Relaxed structures: HfZrSi2O8

The amount of N in HfZrSi2O8 was varied, by putting it in place of one O atom (site 1 of 2) in cells of 36 and 12 atoms. In each cell the atoms and the lattice relaxed.

N substituting for O (site 1 of 2) in HfZrSi2O8 (I-4m2), 4.17% N, spin-polarized, relaxed in PBE (VASP):
36
Lattice="6.6477 0 0 0 -6.6775 -0.0184 -3.3239 3.3138 -9.0379" pbc="T T T"
O -1.222 -3.376 -8.632
O 1.222 -3.376 -8.632
O -1.231 -0.017 -7.966
O 1.231 -0.017 -7.966
Hf 3.324 -0.05 -7.567
Si 0 -3.36 -7.537
O 3.324 -2.095 -7.107
N 3.324 2.069 -7.119
O 0 -2.132 -6.451
O 0 2.1 -6.422
Si 3.324 -3.308 -6.014
Zr 0 -0.019 -6.027
O 2.097 -0.021 -5.615
O 4.55 -0.021 -5.615
O 2.087 -3.312 -4.94
O 4.561 -3.312 -4.94
Hf 0 -3.352 -4.524
Si 3.324 0 -4.528
O 0 -1.25 -4.101
O 0 1.222 -4.097
O 3.324 -1.221 -3.425
O 3.324 1.223 -3.429
Zr 3.324 -3.34 -3.019
Si 0 -0.015 -3.019
O 1.22 -3.363 -2.62
O 5.428 -3.363 -2.62
O 1.237 -0.013 -1.939
O 5.411 -0.013 -1.939
Si 0 -3.357 -1.526
Hf 3.324 -0.008 -1.518
O 3.324 -4.584 -1.09
O 3.324 -2.11 -1.098
O 0 -2.127 -0.452
O 0 -4.576 -0.433
Si 3.324 -3.342 -0.013
Zr 0 -0.013 -0.009

N substituting for O (site 1 of 2) in HfZrSi2O8 (I-4m2), 12.5% N, spin-polarized, relaxed in PBE (VASP):
12
Lattice="3.3224 3.392 3.0585 -3.3224 -3.3404 3.0016 3.3224 -3.392 -3.0585" pbc="T T T"
O 3.322 -2.109 -1.1
Si 3.322 -3.328 -0.009
Zr 0 -0.009 0.002
O 2.091 -0.032 0.428
O 4.554 -0.032 0.428
O 2.082 -3.319 1.065
Hf 0 -3.388 1.458
Si 3.322 0.012 1.513
N 0 -1.252 1.931
O 3.322 -1.208 2.615
O 3.322 1.253 2.581
O 1.241 0.073 4.124
